Relaxed structures: Ge5Sn7

The amount of As in Ge5Sn7 was varied, by putting it in place of one Sn atom (site 2 of 7) in cells of 24 and 12 atoms. In each cell the atoms and the lattice relaxed.

As substituting for Sn (site 2 of 7) in Ge5Sn7 (Cm), 7.14% As, relaxed in PBEsol:
24
Lattice="0.0052 -4.3531 7.1339 0.0115 -4.358 -7.137 11.3066 2.1562 -0.0043" pbc="T T T"
Sn 2.547 -4.352 -4.084
Ge 10.132 -4.345 -3.91
Ge 6.279 -2.174 -3.796
Ge 1.237 -6.526 -3.196
Ge 5.116 -4.385 -3.186
Ge 1.206 -2.2 -3.195
As 8.841 -2.2 -3.195
Sn 1.363 -6.544 -0.538
Sn 4.949 -4.413 -0.531
Sn 1.364 -2.18 -0.538
Sn 8.797 -2.196 -0.49
Sn 4.944 0.046 -0.547
Sn 8.753 -6.569 -0.398
Ge 2.511 -4.364 0.379
Ge 2.519 0 0.383
Sn 6.197 -2.178 0.497
Sn 10.127 -4.392 0.557
Sn 10.135 -0.014 0.577
Sn 6.223 -6.542 0.69
Sn 2.491 -4.366 3.043
Ge 10.107 -4.407 3.209
Ge 6.203 -2.184 3.156
Ge 5.077 -4.336 3.933
Sn 8.772 -2.196 3.954

As substituting for Sn (site 2 of 7) in Ge5Sn7 (Cm), 14.3% As, relaxed in PBEsol:
12
Lattice="0 4.4483 0 -0.0167 0 7.0405 11.0874 -2.2242 -0.0268" pbc="T T T"
Ge 2.438 0 0.374
Sn 9.888 0 0.526
Sn 6.104 2.224 0.571
Sn 2.441 0 3.028
Ge 9.742 0 3.199
Ge 6.168 2.224 3.224
As 8.652 2.224 3.836
Ge 5.052 0 3.896
Ge 1.132 2.224 3.869
Sn 4.859 0 6.54
Sn 1.327 2.224 6.517
Sn 8.619 2.224 6.502
